Relaxed structures: Au3Zn

In Au3Zn, one Zn atom in 9 was replaced by Ga, Ag or Cd. All runs used one cell of 36 atoms, in which the atoms and the lattice relaxed.

Au3Zn (P-6m2), relaxed in r2SCAN:
{"group": "P-6m2", "cell": {"a": 2.954, "c": 8.903}, "sites": [["Au", "1a", 0, 0, 0], ["Au", "2h", "1/3", "2/3", 0.27], ["Zn", "1b", 0, 0, 0.5]]}

Ga substituting for Zn in Au3Zn (P-6m2), 1 in 9, relaxed in r2SCAN:
{"group": "P-6m2", "cell": {"a": 8.879, "c": 8.881}, "sites": [["Au", "1a", 0, 0, 0], ["Au", "1c", "1/3", "2/3", 0], ["Au", "1e", "2/3", "1/3", 0], ["Au", "6l", 0.0003, 0.3323, 0], ["Au", "6n", 0.1112, 0.5556, 0.2688], ["Au", "6n", 0.1119, 0.2239, 0.2718], ["Au", "6n", 0.4446, 0.2223, 0.2688], ["Ga", "1b", 0, 0, 0.5], ["Zn", "1d", "1/3", "2/3", 0.5], ["Zn", "1f", "2/3", "1/3", 0.5], ["Zn", "6m", 0.3383, 0.0021, 0.5]]}

Ga substituting for Zn in Au3Zn (P-6m2), 1 in 9, relaxed in PBEsol:
{"group": "P-6m2", "cell": {"a": 8.74, "c": 8.896}, "sites": [["Au", "1a", 0, 0, 0], ["Au", "1c", "1/3", "2/3", 0], ["Au", "1e", "2/3", "1/3", 0], ["Au", "6l", 0.0001, 0.3328, 0], ["Au", "6n", 0.1112, 0.5556, 0.2669], ["Au", "6n", 0.1118, 0.2235, 0.2687], ["Au", "6n", 0.4445, 0.2222, 0.2672], ["Ga", "1b", 0, 0, 0.5], ["Zn", "1d", "1/3", "2/3", 0.5], ["Zn", "1f", "2/3", "1/3", 0.5], ["Zn", "6m", 0.3371, 0.0012, 0.5]]}

Ag substituting for Zn in Au3Zn (P-6m2), 1 in 9, relaxed in r2SCAN:
{"group": "P-6m2", "cell": {"a": 8.83, "c": 9.008}, "sites": [["Ag", "1b", 0, 0, 0.5], ["Au", "1a", 0, 0, 0], ["Au", "1c", "1/3", "2/3", 0], ["Au", "1e", "2/3", "1/3", 0], ["Au", "6l", 0.3381, 0.0024, 0], ["Au", "6n", 0.1102, 0.5551, 0.2731], ["Au", "6n", 0.1138, 0.2276, 0.2584], ["Au", "6n", 0.4436, 0.2218, 0.2729], ["Zn", "1d", "1/3", "2/3", 0.5], ["Zn", "1f", "2/3", "1/3", 0.5], ["Zn", "6m", 0.0025, 0.3289, 0.5]]}

Ag substituting for Zn in Au3Zn (P-6m2), 1 in 9, relaxed in PBEsol:
{"group": "P-6m2", "cell": {"a": 8.672, "c": 9.048}, "sites": [["Ag", "1b", 0, 0, 0.5], ["Au", "1a", 0, 0, 0], ["Au", "1c", "1/3", "2/3", 0], ["Au", "1e", "2/3", "1/3", 0], ["Au", "6l", 0.3365, 0.0014, 0], ["Au", "6n", 0.1106, 0.5553, 0.2698], ["Au", "6n", 0.1131, 0.2262, 0.2583], ["Au", "6n", 0.444, 0.222, 0.2696], ["Zn", "1d", "1/3", "2/3", 0.5], ["Zn", "1f", "2/3", "1/3", 0.5], ["Zn", "6m", 0.0015, 0.3298, 0.5]]}

Cd substituting for Zn in Au3Zn (P-6m2), 1 in 9, relaxed in r2SCAN:
{"group": "P-6m2", "cell": {"a": 8.877, "c": 8.954}, "sites": [["Au", "1a", 0, 0, 0], ["Au", "1c", "1/3", "2/3", 0], ["Au", "1e", "2/3", "1/3", 0], ["Au", "6l", 0.3376, 0.0029, 0], ["Au", "6n", 0.1109, 0.5555, 0.27], ["Au", "6n", 0.1146, 0.2292, 0.2604], ["Au", "6n", 0.4436, 0.2218, 0.2729], ["Cd", "1b", 0, 0, 0.5], ["Zn", "1d", "1/3", "2/3", 0.5], ["Zn", "1f", "2/3", "1/3", 0.5], ["Zn", "6m", 0.0035, 0.3362, 0.5]]}

Cd substituting for Zn in Au3Zn (P-6m2), 1 in 9, relaxed in PBEsol:
{"group": "P-6m2", "cell": {"a": 8.72, "c": 8.99}, "sites": [["Au", "1a", 0, 0, 0], ["Au", "1c", "1/3", "2/3", 0], ["Au", "1e", "2/3", "1/3", 0], ["Au", "6l", 0.3363, 0.002, 0], ["Au", "6n", 0.1111, 0.5555, 0.2676], ["Au", "6n", 0.1137, 0.2275, 0.2597], ["Au", "6n", 0.444, 0.222, 0.2697], ["Cd", "1b", 0, 0, 0.5], ["Zn", "1d", "1/3", "2/3", 0.5], ["Zn", "1f", "2/3", "1/3", 0.5], ["Zn", "6m", 0.0025, 0.3366, 0.5]]}
